Relaxed structures: Zr2CN

In Zr2CN, one C atom in 8 was replaced by B, Si or Cl. All runs used one cell of 32 atoms, in which the atoms and the lattice relaxed.

Zr2CN (R-3m), relaxed in r2SCAN:
{"group": "R-3m", "cell": {"a": 3.291, "c": 32.217}, "sites": [["C", "6c", 0, 0, 0.3765], ["N", "6c", 0, 0, 0.1268], ["Zr", "3a", 0, 0, 0], ["Zr", "3b", 0, 0, 0.5], ["Zr", "6c", 0, 0, 0.2503]]}

B substituting for C in Zr2CN (R-3m), 1 in 8, relaxed in r2SCAN:
{"group": "R3m", "cell": {"a": 6.603, "c": 32.269}, "sites": [["B", "3a", 0, 0, 0.1238], ["C", "3a", 0, 0, 0.8771], ["C", "9b", 0.1667, 0.3335, 0.4568], ["C", "9b", 0.1672, 0.3344, 0.2102], ["N", "3a", 0, 0, 0.3723], ["N", "3a", 0, 0, 0.627], ["N", "9b", 0.0022, 0.5011, 0.3726], ["N", "9b", 0.1667, 0.3334, 0.9603], ["Zr", "3a", 0, 0, 0.0001], ["Zr", "3a", 0, 0, 0.2494], ["Zr", "3a", 0, 0, 0.4999], ["Zr", "3a", 0, 0, 0.7508], ["Zr", "9b", 0.0007, 0.5004, 0.2496], ["Zr", "9b", 0.0033, 0.5016, 0.5004], ["Zr", "9b", 0.167, 0.334, 0.3333], ["Zr", "9b", 0.168, 0.336, 0.0833]]}

B substituting for C in Zr2CN (R-3m), 1 in 8, relaxed in PBEsol:
{"group": "R3m", "cell": {"a": 6.55, "c": 31.979}, "sites": [["B", "3a", 0, 0, 0.8761], ["C", "3a", 0, 0, 0.1232], ["C", "9b", 0.0002, 0.5001, 0.8764], ["C", "9b", 0.0009, 0.5004, 0.1233], ["N", "3a", 0, 0, 0.3733], ["N", "3a", 0, 0, 0.6273], ["N", "9b", 0.0001, 0.5001, 0.3733], ["N", "9b", 0.1676, 0.3352, 0.9604], ["Zr", "3a", 0, 0, 0.2496], ["Zr", "3a", 0, 0, 0.5001], ["Zr", "3a", 0, 0, 0.7503], ["Zr", "3a", 0, 0, 0.9999], ["Zr", "9b", 0.0008, 0.5004, 0.0001], ["Zr", "9b", 0.0036, 0.5018, 0.2505], ["Zr", "9b", 0.1671, 0.3342, 0.0833], ["Zr", "9b", 0.1686, 0.3372, 0.8328]]}

Si substituting for C in Zr2CN (R-3m), 1 in 8, relaxed in r2SCAN:
{"group": "R3m", "cell": {"a": 6.65, "c": 32.515}, "sites": [["C", "3a", 0, 0, 0.1215], ["C", "9b", 0.0001, 0.5001, 0.8767], ["C", "9b", 0.0019, 0.5009, 0.1225], ["N", "3a", 0, 0, 0.3733], ["N", "3a", 0, 0, 0.6286], ["N", "9b", 0.1672, 0.3343, 0.7065], ["N", "9b", 0.1685, 0.3371, 0.9615], ["Si", "3a", 0, 0, 0.8754], ["Zr", "3a", 0, 0, 0.0003], ["Zr", "3a", 0, 0, 0.2491], ["Zr", "3a", 0, 0, 0.5], ["Zr", "3a", 0, 0, 0.7502], ["Zr", "9b", 0.0021, 0.501, 0.0007], ["Zr", "9b", 0.0173, 0.5086, 0.2526], ["Zr", "9b", 0.1681, 0.3362, 0.0828], ["Zr", "9b", 0.1744, 0.3487, 0.8306]]}

Si substituting for C in Zr2CN (R-3m), 1 in 8, relaxed in PBEsol:
{"group": "R3m", "cell": {"a": 6.594, "c": 32.235}, "sites": [["C", "3a", 0, 0, 0.1216], ["C", "9b", 0.0001, 0.5, 0.8765], ["C", "9b", 0.0018, 0.5009, 0.1228], ["N", "3a", 0, 0, 0.3735], ["N", "3a", 0, 0, 0.6285], ["N", "9b", 0.1671, 0.3341, 0.7068], ["N", "9b", 0.1685, 0.337, 0.961], ["Si", "3a", 0, 0, 0.8753], ["Zr", "3a", 0, 0, 0.0002], ["Zr", "3a", 0, 0, 0.2495], ["Zr", "3a", 0, 0, 0.5001], ["Zr", "3a", 0, 0, 0.7498], ["Zr", "9b", 0.002, 0.501, 0.0007], ["Zr", "9b", 0.0174, 0.5087, 0.2531], ["Zr", "9b", 0.1681, 0.3362, 0.0824], ["Zr", "9b", 0.1747, 0.3495, 0.8305]]}

Cl substituting for C in Zr2CN (R-3m), 1 in 8, relaxed in r2SCAN:
{"group": "R3m", "cell": {"a": 6.633, "c": 32.443}, "sites": [["C", "3a", 0, 0, 0.8779], ["C", "9b", 0.0013, 0.5006, 0.8768], ["C", "9b", 0.1677, 0.3353, 0.4574], ["Cl", "3a", 0, 0, 0.1223], ["N", "3a", 0, 0, 0.3702], ["N", "3a", 0, 0, 0.627], ["N", "9b", 0.0029, 0.5014, 0.6267], ["N", "9b", 0.1677, 0.3353, 0.7061], ["Zr", "3a", 0, 0, 0.0002], ["Zr", "3a", 0, 0, 0.2496], ["Zr", "3a", 0, 0, 0.4998], ["Zr", "3a", 0, 0, 0.7512], ["Zr", "9b", 0.0019, 0.501, 0.2506], ["Zr", "9b", 0.0036, 0.5018, 0.0001], ["Zr", "9b", 0.0199, 0.51, 0.5036], ["Zr", "9b", 0.1829, 0.3657, 0.0793]]}

Cl substituting for C in Zr2CN (R-3m), 1 in 8, relaxed in PBEsol:
{"group": "R3m", "cell": {"a": 6.578, "c": 32.153}, "sites": [["C", "3a", 0, 0, 0.8778], ["C", "9b", 0.001, 0.5005, 0.8766], ["C", "9b", 0.1672, 0.3345, 0.4574], ["Cl", "3a", 0, 0, 0.1228], ["N", "3a", 0, 0, 0.3709], ["N", "3a", 0, 0, 0.6268], ["N", "9b", 0.0025, 0.5012, 0.6264], ["N", "9b", 0.1672, 0.3344, 0.7064], ["Zr", "3a", 0, 0, 0.0002], ["Zr", "3a", 0, 0, 0.2501], ["Zr", "3a", 0, 0, 0.4999], ["Zr", "3a", 0, 0, 0.7505], ["Zr", "9b", 0.0015, 0.5007, 0.2509], ["Zr", "9b", 0.0031, 0.5016, 0.9999], ["Zr", "9b", 0.0191, 0.5095, 0.5034], ["Zr", "9b", 0.1812, 0.3624, 0.0793]]}
